MnCoBi4 (P2/m)

This crystal was derived from MnCoSb4 (P2/m; itself made from FeSb2 by substitution) by replacing Sb by Bi.

How was it computed?
PBE: plane-wave DFT (VASP), gave the structure
SevenNet-l3i5: machine-learned potential, relaxed for itself

Computing times, on virtual CPUs of a shared server
Method | k-points | One run
PBE (VASP) | 6×11×6 | 3.9 min on 8 CPUs
SevenNet-l3i5 | n/a | under 1 s on 1 CPU
One run is the wall time to compute the 6-atom cell from scratch, at fixed geometry with those k-points, plus any analysis of its bands, orbitals and charges, which differs between methods.

A machine-learned potential finds that this structure, once disturbed, distorts and gains at least 7 meV per atom. The density of states is a broadened average over interpolated bands, and can be 20% or more from the value at the Fermi level itself. The formation energy's elemental references include antiferromagnetic fcc Mn. The spins were started parallel, and another order may lie lower.

What does the calculation predict?
Formation energy (eV/atom): PBE gives 0.170, SevenNet-l3i5 gives 0.123
Spin moment per atom (μB): PBE gives 0.47
Volume per atom (Å³): PBE gives 24.89, SevenNet-l3i5 gives 24.84
Bulk modulus (GPa): SevenNet-l3i5 gives 67
Density of states within 0.4 eV of E_F (states/eV per atom): PBE gives 0.68

It has no band gap in PBE, and the states at the Fermi level are mainly Co d and Mn d.

What is known of its stability?
At 0 K, SevenNet-l3i5 finds it unstable, with imaginary vibration in a supercell of 12 atoms (down to 52i cm⁻¹). In PBE it is unstable against its elements.

Where are the atoms?
The crystal is monoclinic (P2/m). Its primitive cell in POSCAR format:
MnCoBi4
1.0
5.9348 0 -0.0026
0 -3.6629 0
0.0027 0 -6.8712
Mn Co Bi
1 1 4
Direct
0 0 0
0.5 0.5 0.5
0.2146 0 0.6352
0.7854 0 0.3648
0.3033 0.5 0.1551
0.6967 0.5 0.8449